Relaxed structures: InGaPAs

The amount of Pb in InGaPAs was varied, by putting it in place of one Ga atom (site 2 of 2) in cells of 32 and 16 atoms. In each cell the atoms and the lattice relaxed.

InGaPAs (Cm), relaxed in r2SCAN (VASP):
{"group": "Cm", "cell": {"a": 13.61, "b": 4.091, "c": 7.081, "beta": 100.02}, "sites": [["As", "2a", 0.1786, 0.5, 0.5564], ["As", "2a", 0.4451, 0, 0.8168], ["Ga", "2a", 0.0036, 0, 0.0079], ["Ga", "2a", 0.497, 0, 0.4917], ["In", "2a", 0.2485, 0, 0.7571], ["In", "2a", 0.253, 0.5, 0.2441], ["P", "2a", 0.1801, 0, 0.0639], ["P", "2a", 0.4441, 0.5, 0.3121]]}

Pb substituting for Ga (site 2 of 2) in InGaPAs (Cm), 12.5% Pb, relaxed in r2SCAN (VASP):
32
Lattice="5.5749 -2.0682 7.0485 6.8182 6.2067 -0.0029 -1.2476 8.281 7.0578" pbc="T T T"
Ga 6.88 6.184 0.147
In 3.115 2.118 1.695
P 5.67 6.228 2.247
Ga 6.175 4.197 3.454
Ga 6.17 8.273 3.48
As 1.767 2.064 3.926
As 8.584 4.148 3.914
As 1.742 6.206 3.925
In 2.446 4.14 5.324
In 9.229 6.206 5.363
In 2.462 8.243 5.357
As 5.058 4.105 5.72
As 5.068 8.259 5.77
As 4.964 0.003 6.039
Ga 5.618 6.148 7.047
Ga 5.61 10.384 7.025
Ga 5.601 2.117 7.178
P 7.941 2.109 7.487
P 7.933 6.199 7.52
P 1.166 8.284 7.528
P 7.932 10.32 7.468
In 1.862 6.162 8.744
In 8.733 8.275 8.745
In 8.725 4.145 8.784
P 4.383 5.949 9.09
P 4.394 10.611 9.085
P 4.427 2.049 9.292
Ga 4.914 4.08 10.509
Pb 4.812 8.282 10.508
As 7.487 8.287 11.021
In 8.046 10.393 12.412
As 10.66 10.403 12.794

Pb substituting for Ga (site 2 of 2) in InGaPAs (Cm), 12.5% Pb, relaxed in PBEsol (VASP):
32
Lattice="5.5586 -2.0606 7.0253 6.7972 6.1829 -0.0023 -1.2458 8.2522 7.0367" pbc="T T T"
Ga 6.856 6.152 0.146
In 3.109 2.106 1.694
P 5.653 6.203 2.237
Ga 6.15 4.179 3.44
Ga 6.142 8.244 3.465
As 1.758 2.059 3.915
As 8.557 4.132 3.901
As 1.733 6.185 3.91
In 2.437 4.128 5.312
In 9.201 6.183 5.349
In 2.452 8.212 5.345
As 5.041 4.09 5.703
As 5.053 8.229 5.749
As 4.952 0.002 6.013
Ga 5.601 6.129 7.024
Ga 5.591 10.34 7.004
Ga 5.584 2.112 7.155
P 7.908 10.285 7.45
P 7.919 2.099 7.468
P 7.911 6.175 7.5
P 1.158 8.256 7.506
In 1.86 6.146 8.717
In 8.712 8.245 8.713
In 8.705 4.128 8.756
P 4.37 5.943 9.064
P 4.381 10.561 9.06
P 4.413 2.044 9.259
Ga 4.89 4.07 10.472
Pb 4.8 8.253 10.477
As 7.466 8.258 10.984
In 8.019 10.356 12.38
As 10.625 10.36 12.755

Pb substituting for Ga (site 2 of 2) in InGaPAs (Cm), 25% Pb, relaxed in r2SCAN (VASP):
16
Lattice="6.8478 -2.0936 -0.012 -1.2575 4.1868 7.138 -1.2591 -4.193 7.1413" pbc="T T T"
Ga 0.071 0.005 0.068
P 5.661 -2.29 2.092
Pb 6.077 0.003 3.512
As 1.78 -2.101 3.969
In 2.489 -4.172 5.414
In 2.418 -0.024 5.43
As 5.109 -4.187 5.825
As 4.977 -0.005 6.064
Ga -1.23 -0.009 7.202
P 1.168 -4.194 7.596
P 1.083 -0.003 7.58
In 1.884 -2.065 8.832
In 1.866 2.059 8.847
P 4.404 -1.899 9.231
Ga 4.951 0 10.611
As 0.676 -2.1 11.145

Pb substituting for Ga (site 2 of 2) in InGaPAs (Cm), 25% Pb, relaxed in PBEsol (VASP):
16
Lattice="6.8208 -2.0863 -0.0117 -1.2536 4.1677 7.1074 -1.2548 -4.1814 7.1153" pbc="T T T"
Ga 0.073 0.01 0.07
P 5.645 -2.281 2.089
Pb 6.035 0.008 3.495
As 1.777 -2.1 3.953
In 2.482 -4.162 5.397
In 2.403 -0.026 5.405
As 5.094 -4.18 5.801
As 4.952 -0.009 6.045
Ga -1.225 -0.02 7.17
P 1.167 -4.185 7.57
P 1.082 -0.005 7.552
In 1.878 -2.063 8.795
In 1.867 2.048 8.81
P 4.386 -1.895 9.192
Ga 4.929 -0.006 10.572
As 0.657 -2.098 11.096
